Zn3Zr2TiN6 (P31m)

Zn3Zr2TiN6 was modelled from ZnZrN2 (P3m1) by replacing 33.3% of the Zr by Ti in an ordered pattern.

We optimised the atoms and lattice with plane-wave r2SCAN in our DFT code, keeping the symmetry. We then ran the hybrid HSE06 (our DFT code) on the result. For comparison we relaxed it with PBEsol (our DFT code).

Computing times, on virtual CPUs of a shared AMD EPYC server
Method | k-points | One run
r2SCAN (our DFT code) | 5×5×5 | 42 s on 1 CPU
PBEsol (our DFT code) | 5×5×5 | 33 s on 1 CPU
r2SCAN+D3(BJ)-ATM (our DFT code) | 5×5×5 | 24 s on 1 CPU
MGGAC (VASP) | 5×5×5 | not given
HSE06 (our DFT code) | 3×3×3 | 58 s on 1 CPU
LC-ωPBE (our DFT code) | 3×3×3 | 96 s on 1 CPU
HSE06+BSE (VASP) | 6×6×6 | not given
One run is the wall time to compute the 12-atom cell from scratch, at fixed geometry with those k-points, plus any analysis of its bands, orbitals and charges, which differs between methods. The time of a method with +BSE in its name includes its semilocal bands and screening, but not the run whose gap it borrows.

A static permittivity above about 25 can be sensitive to the pseudopotential for Ti. Programs then differ by 10 to 40%, and two that agree can share an error.

The crystal is trigonal, P31m (No. 157), with a = 5.569 Å, c = 5.254 Å. Its sites are N 3c (0, 0.6840, 0.630), 3c (0, 0.3321, 0.191); Zn 3c (0, 0.6772, 0.999); Ti 1a (0, 0, 0.467); Zr 2b (1/3, 2/3, 0.440). Zr has 6 N at 2.15 to 2.27 Å; Ti has 6 N at 1.96 to 2.35 Å; Zn has 4 N at 1.94 to 2.17 Å.

Property | r2SCAN | HSE06 | PBEsol
Band gap (eV) | 2.05 | 2.87 | 1.73
Formation energy (eV/atom) | −1.082 | n/a | −0.979
Volume per atom (Å³) | 11.76 | n/a | 11.56
Mean static permittivity | 55.9 | n/a | 52.8
Bulk modulus (GPa) | n/a | n/a | 191
Harmonic-mean hole mass (m_e) | 0.50 | n/a | 0.47

In r2SCAN the gap is indirect; the valence edge is mainly N p; the conduction edge is mainly Ti d and Zr d. LC-ωPBE typically makes a semiconductor's gap 4.5 eV too wide. The hybrid LC-ωPBE in our DFT code disagrees on the band gap, giving 7.77 eV. Excitons were added by the Bethe-Salpeter equation (HSE06+BSE, in VASP), on r2SCAN bands moved rigidly to the gap of HSE06. The equation's k-mesh and limited bands can put its refractive index 5% off, or 10% near the absorption edge. HSE06's gap is often 1 to 3 eV too narrow in a wide-gap crystal, and about 1 eV in a thin film, which puts the excitons too low by as much, and an index up to 15% too high. In HSE06+BSE, the mean refractive index at 589 nm is 3.13.

At 0 K, r2SCAN finds no imaginary vibration at the zone centre. Its r2SCAN energy of mixing from ZnZrN2 and ZnTiN2 in the P3m1 structure is +9 meV/atom.